Cs3TeO4Cl (P-43m)

The starting structure is a calculated one, made by putting other elements into a structure from the Materials Project or the Crystallography Open Database and relaxing it with the learned potential PET-OMat.

Method
We optimised the atoms and lattice with plane-wave HSE06 in VASP, keeping the symmetry. For comparison we relaxed it with r2SCAN (VASP) and the machine-learned potential MACE-MPA-0.

Computing times, on virtual CPUs of a shared Intel Xeon server
Method | k-points | One run
HSE06 (VASP) | 3×3×3 | not given
r2SCAN (VASP) | 4×4×4 | not given
MVS (VASP) | 4×4×4 | not given
r2SCAN+D3(BJ) (GPAW) | 4×4×4 | 15 min on 4 CPUs
DD-r2SCANH (VASP) | 2×2×2 | not given
HSE06+BSE (VASP) | 4×4×4 | not given
MACE-MPA-0 | n/a | under 1 s on 1 CPU
One run is the wall time to compute the 9-atom cell from scratch, at fixed geometry with those k-points, plus any analysis of its bands, orbitals and charges, which differs between methods. One run of DD-r2SCANH (VASP) leaves out the run for its permittivity. Semilocal runs correct the energies, forces and stresses of HSE06 (VASP) for a coarse k-mesh, and a single run's time leaves them out. The time of a method with +BSE in its name includes its semilocal bands and screening, but not the run whose gap it borrows.

Spin-orbit coupling is left out of the properties listed below, though the crystal holds Te. The HSE06 k-mesh is coarse, which can put its gap about 0.05 eV off.

Properties
Band gap (eV): HSE06 gives 4.94, r2SCAN gives 3.72
Formation energy (eV/atom): HSE06 gives −1.540, r2SCAN gives −1.669, MACE-MPA-0 gives −1.662
Volume per atom (Å³): HSE06 gives 30.85, r2SCAN gives 30.36, MACE-MPA-0 gives 30.57
Bulk modulus (GPa): MACE-MPA-0 gives 12
Harmonic-mean electron mass (m_e): r2SCAN gives 0.693
Shear modulus (GPa): MACE-MPA-0 gives 6

In HSE06 the gap is direct; the valence edge is mainly O p. The hybrid DD-r2SCANH in the program VASP disagrees on the band gap, giving 7.23 eV. Excitons were added by the Bethe-Salpeter equation (HSE06+BSE, in VASP), on PBEsol bands moved rigidly to the gap of HSE06. In tests, such excitons' binding energies lay up to 35% above those of published calculations. The ions are held still. In a polar crystal their screening weakens the real binding, at times severalfold if it is well under 1 eV. HSE06's gap is often 1 to 3 eV too narrow in a wide-gap crystal, and about 1 eV in a thin film, which puts the excitons too low by as much, and an index up to 15% too high. In HSE06+BSE, the lowest direct exciton's binding energy is 2.80 eV and the lowest bright exciton's energy is 3.30 eV. The binding energy counts from the smallest direct gap, and that exciton is dark or weak.

Stability
At 0 K, PBEsol in the program GPAW finds a vibration that is very soft or unstable, though PBEsol in the program VASP finds no imaginary vibration at the zone centre.

Structure
data_Cs3TeO4Cl
_symmetry_space_group_name_H-M 'P-43m'
_symmetry_Int_Tables_number 215
_cell_length_a 6.524
_cell_length_b 6.524
_cell_length_c 6.524
_cell_angle_alpha 90
_cell_angle_beta 90
_cell_angle_gamma 90
loop_
_atom_site_label
_atom_site_fract_x
_atom_site_fract_y
_atom_site_fract_z
O1 0.1612 0.1612 0.1612
Cl1 0.5 0.5 0.5
Te1 0 0 0
Cs1 0 0.5 0.5